Relaxed structures: In2CuSn

In In2CuSn, every Sn atom was replaced by Ag or Au. Each began in the structure of In2CuSn, and the atoms and the lattice relaxed within its symmetry.

In2CuSn (Pm), relaxed in rev-vdW-DF2 (CP2K) (doubtful: the k-mesh, or the interpolation on it, may be too coarse):
{"group": "Pm", "cell": {"a": 3.267, "b": 3.277, "c": 8.737, "beta": 90.02}, "sites": [["Cu", "1b", 0.5002, 0.5, 0.2431], ["In", "1a", 0.0002, 0, 0.0497], ["In", "1b", 0.4991, 0.5, 0.7603], ["Sn", "1a", 0.0005, 0, 0.4469]]}

In2CuAg (Pm), unstable to distortion according to a learned potential, relaxed in r2SCAN (our DFT code) (doubtful: the k-mesh, or the interpolation on it, may be too coarse):
{"group": "Pm", "cell": {"a": 3.148, "b": 3.098, "c": 8.132, "beta": 101.05}, "sites": [["Ag", "1a", 0.5819, 0, 0.538], ["Cu", "1b", 0.1793, 0.5, 0.7354], ["In", "1a", 0.7802, 0, 0.94], ["In", "1b", 0.9586, 0.5, 0.2865]]}

In2CuAg (Pm), unstable to distortion according to a learned potential, relaxed in HISS (our DFT code) (doubtful: the k-mesh, or the interpolation on it, may be too coarse):
{"group": "Pm", "cell": {"a": 3.166, "b": 3.131, "c": 8.02, "beta": 101.04}, "sites": [["Ag", "1a", 0.5809, 0, 0.5339], ["Cu", "1b", 0.1809, 0.5, 0.7396], ["In", "1a", 0.7785, 0, 0.9449], ["In", "1b", 0.9597, 0.5, 0.2816]]}

In2CuAg (Pm), unstable to distortion according to a learned potential, relaxed in HSE06 (our DFT code) (doubtful: the k-mesh, or the interpolation on it, may be too coarse):
{"group": "Pm", "cell": {"a": 3.176, "b": 3.146, "c": 8.057, "beta": 101.0}, "sites": [["Ag", "1a", 0.5818, 0, 0.5355], ["Cu", "1b", 0.1794, 0.5, 0.7379], ["In", "1a", 0.7766, 0, 0.944], ["In", "1b", 0.9621, 0.5, 0.2826]]}

In2CuAg (Pm), unstable to distortion according to a learned potential, relaxed in rev-vdW-DF2 (CP2K) (doubtful: the k-mesh, or the interpolation on it, may be too coarse):
{"group": "Pm", "cell": {"a": 3.134, "b": 3.241, "c": 8.074, "beta": 100.78}, "sites": [["Ag", "1a", 0.4161, 0, 0.4612], ["Cu", "1b", 0.8218, 0.5, 0.2673], ["In", "1a", 0.2221, 0, 0.059], ["In", "1b", 0.04, 0.5, 0.7125]]}

In2CuAu (Amm2), unstable to distortion according to a learned potential, relaxed in r2SCAN (our DFT code) (doubtful: the k-mesh, or the interpolation on it, may be too coarse):
{"group": "Amm2", "cell": {"a": 3.296, "b": 3.184, "c": 15.022}, "sites": [["Au", "2a", 0, 0, 0.4184], ["Cu", "2b", 0.5, 0, 0.8241], ["In", "2a", 0, 0, 0.218], ["In", "2b", 0.5, 0, 0.0395]]}

In2CuAu (Amm2), unstable to distortion according to a learned potential, relaxed in HISS (our DFT code) (doubtful: it relaxed to a cell whose proportions differ from the given one's by over 8%):
{"group": "Amm2", "cell": {"a": 3.119, "b": 3.254, "c": 15.409}, "sites": [["Au", "2a", 0, 0, 0.5787], ["Cu", "2b", 0.5, 0, 0.1781], ["In", "2a", 0, 0, 0.7839], ["In", "2b", 0.5, 0, 0.9593]]}

In2CuAu (Amm2), unstable to distortion according to a learned potential, relaxed in HSE06 (our DFT code) (doubtful: the k-mesh, or the interpolation on it, may be too coarse):
{"group": "Amm2", "cell": {"a": 3.273, "b": 3.089, "c": 15.711}, "sites": [["Au", "2a", 0, 0, 0.4192], ["Cu", "2b", 0.5, 0, 0.8227], ["In", "2a", 0, 0, 0.2164], ["In", "2b", 0.5, 0, 0.0417]]}

In2CuAu (Amm2), unstable to distortion according to a learned potential, relaxed in rev-vdW-DF2 (CP2K) (doubtful: the k-mesh, or the interpolation on it, may be too coarse):
{"group": "Amm2", "cell": {"a": 3.396, "b": 3.215, "c": 14.951}, "sites": [["Au", "2a", 0, 0, 0.9574], ["Cu", "2b", 0.5, 0, 0.5491], ["In", "2a", 0, 0, 0.1572], ["In", "2b", 0.5, 0, 0.3363]]}
